Cubic AgGeSb from first principles

This crystal was built from AgSnSb (F-43m) by replacing Sn by Ge.

How was it computed?
The geometry is from PBEsol (VASP, 500 eV cutoff) under symmetry constraints. Single-point runs followed with the hybrid HSE06 (VASP). Values from the machine-learned potential PET-OMAD-S and r2SCAN (VASP) follow a separate relaxation.

Computing times, on virtual CPUs of a shared Intel Xeon server
Method | k-points | One run
PBEsol (VASP) | 9×9×9 | 26 s on 1 CPU
r2SCAN (VASP) | 9×9×9 | 2.2 min on 1 CPU
HSE06 (VASP) | 8×8×8 | 13 min on 4 CPUs
PET-OMAD-S | n/a | under 1 s on 1 CPU
One run is the wall time to compute the 3-atom cell from scratch, at fixed geometry with those k-points, plus any analysis of its bands, orbitals and charges, which differs between methods. HSE06 (VASP) takes its exact exchange from every second k-point along each axis.

A machine-learned potential finds that this structure, once disturbed, distorts and gains at least 29 meV per atom. PBEsol: This metal's shear constants change too much with the k-mesh or smearing to give. The Fermi velocity is from interpolated bands, which at times puts it 10 to 20% too low. HSE06 tends to make a metal's bands too wide and its moments too large, so a GGA is often nearer to measurement. The density of states is a broadened average over interpolated bands, and can be 20% or more from the value at the Fermi level itself.

Where are the atoms?
The crystal is cubic (F-43m). Its primitive cell in POSCAR format:
AgGeSb
1.0
0 3.2478 3.2478
3.2478 0 3.2478
3.2478 3.2478 0
Ag Ge Sb
1 1 1
Direct
0 0 0
0.75 0.75 0.75
0.25 0.25 0.25

What is known of its stability?
At 0 K, PBEsol finds no imaginary vibration at the zone centre, though PET-OMAD-S finds it unstable against strain. In PBEsol it is unstable against its elements.

What does the calculation predict?
Property | Method and value
Formation energy (eV/atom) | PBEsol gives 0.152, PET-OMAD-S gives 0.195, r2SCAN gives 0.269
Volume per atom (Å³) | PBEsol gives 22.84, PET-OMAD-S gives 22.90, r2SCAN gives 23.51
Bulk modulus (GPa) | PBEsol gives 77
Density of states at E_F (states/eV per atom) | PBEsol gives 0.25, HSE06 gives 0.13, r2SCAN gives 0.21
Highest phonon at Γ (cm⁻¹) | PBEsol gives 132, PET-OMAD-S gives 120
Mean Fermi velocity (10⁵ m/s) | PBEsol gives 6.3, r2SCAN gives 5.7

It has no band gap in PBEsol. It has none in HSE06 either.